Relaxed structures: SnOS

A uniaxial stress strained SnOS along [110]. Positive strain is tensile. The atoms and the rest of the lattice relaxed, so that the only stress is the imposed one.

SnOS (P213), +1% uniaxial strain along [110], relaxed in PBE:
{"group": "P2_1", "cell": {"a": 5.83, "b": 5.77, "c": 5.831, "beta": 90.68}, "sites": [["O", "2a", 0.0984, 0.404, 0.3507], ["O", "2a", 0.4033, 0.5944, 0.8478], ["S", "2a", 0.0757, 0.9255, 0.1733], ["S", "2a", 0.4239, 0.0742, 0.6741], ["Sn", "2a", 0.189, 0.6909, 0.5638], ["Sn", "2a", 0.31, 0.311, 0.0646]]}

SnOS (P213), +2% uniaxial strain along [110], relaxed in PBE:
{"group": "P2_1", "cell": {"a": 5.852, "b": 5.736, "c": 5.859, "beta": 91.33}, "sites": [["O", "2a", 0.1515, 0.9086, 0.5964], ["O", "2a", 0.3537, 0.5945, 0.0998], ["S", "2a", 0.1725, 0.0733, 0.076], ["S", "2a", 0.3263, 0.4273, 0.5769], ["Sn", "2a", 0.0678, 0.6893, 0.3093], ["Sn", "2a", 0.4333, 0.8071, 0.8116]]}

SnOS (P213), +3% uniaxial strain along [110], relaxed in PBE:
{"group": "P2_1", "cell": {"a": 5.88, "b": 5.705, "c": 5.883, "beta": 91.95}, "sites": [["O", "2a", 0.1006, 0.4069, 0.3567], ["O", "2a", 0.4044, 0.5888, 0.8498], ["S", "2a", 0.0758, 0.928, 0.1715], ["S", "2a", 0.4223, 0.0711, 0.6728], ["Sn", "2a", 0.188, 0.694, 0.5701], ["Sn", "2a", 0.3083, 0.3111, 0.0711]]}

SnOS (P213), +3% uniaxial strain along [110], other dimensions held, relaxed in PBE:
{"group": "P2_1", "cell": {"a": 5.895, "b": 5.807, "c": 5.895, "beta": 91.69}, "sites": [["O", "2a", 0.1005, 0.405, 0.354], ["O", "2a", 0.4044, 0.5915, 0.8477], ["S", "2a", 0.0737, 0.9289, 0.1744], ["S", "2a", 0.4237, 0.0701, 0.6755], ["Sn", "2a", 0.186, 0.6915, 0.5677], ["Sn", "2a", 0.3108, 0.3129, 0.0684]]}
